Crystal record: PtPdNiSi6 (Imm2)

This crystal was built from CoPdNiSi6 (Imm2; itself made from NiSi2 by substitution) by replacing Co by Pt.

We optimised the atoms and lattice with plane-wave r2SCAN in VASP, keeping the symmetry. For comparison we relaxed it with PBEsol (VASP) and the machine-learned potential PET-OMat-S.

Computing times, on virtual CPUs of a shared AMD EPYC server
Method | k-points | One run
r2SCAN (VASP) | 9×9×9 | not given
r2SCAN (GPAW) | 9×9×9 | 20 min on 8 CPUs
PBEsol (VASP) | 9×9×9 | not given
r2SCAN+rVV10 (VASP) | 9×9×9 | not given
PET-OMat-S | n/a | under 1 s on 1 CPU
One run is the wall time to compute the 9-atom cell from scratch, at fixed geometry with those k-points, plus any analysis of its bands, orbitals and charges, which differs between methods.

The properties listed below are for a state with no moment on Ni. The density of states is a broadened average over interpolated bands, and can be 20% or more from the value at the Fermi level itself.

The crystal is orthorhombic (Imm2). Its primitive cell in JSON:
{"lattice_angstrom": [[0.0, 0.0, 3.9534], [5.7193, 0.0, 0.0], [-2.8596, 5.97, -1.9767]], "species": ["Si", "Si", "Si", "Si", "Si", "Si", "Pt", "Ni", "Pd"], "fractional": [[0.5072, 0.2714, 0.0143], [0.5072, 0.7429, 0.0143], [0.1675, 0.8969, 0.3349], [0.1675, 0.438, 0.3349], [0.8253, 0.5871, 0.6506], [0.8253, 0.0635, 0.6506], [0.0024, 0.0024, 0.0049], [0.6666, 0.6666, 0.3332], [0.3311, 0.3311, 0.6623]]}

Property | r2SCAN | PBEsol | PET-OMat-S
Formation energy (eV/atom) | −0.292 | −0.402 | −0.317
Volume per atom (Å³) | 15.00 | 14.95 | 15.36
Bulk modulus (GPa) | n/a | n/a | 136
Density of states at E_F (states/eV per atom) | 0.27 | 0.29 | n/a

It has no band gap in r2SCAN.

At 0 K, PET-OMat-S finds no imaginary vibration in a supercell of 72 atoms.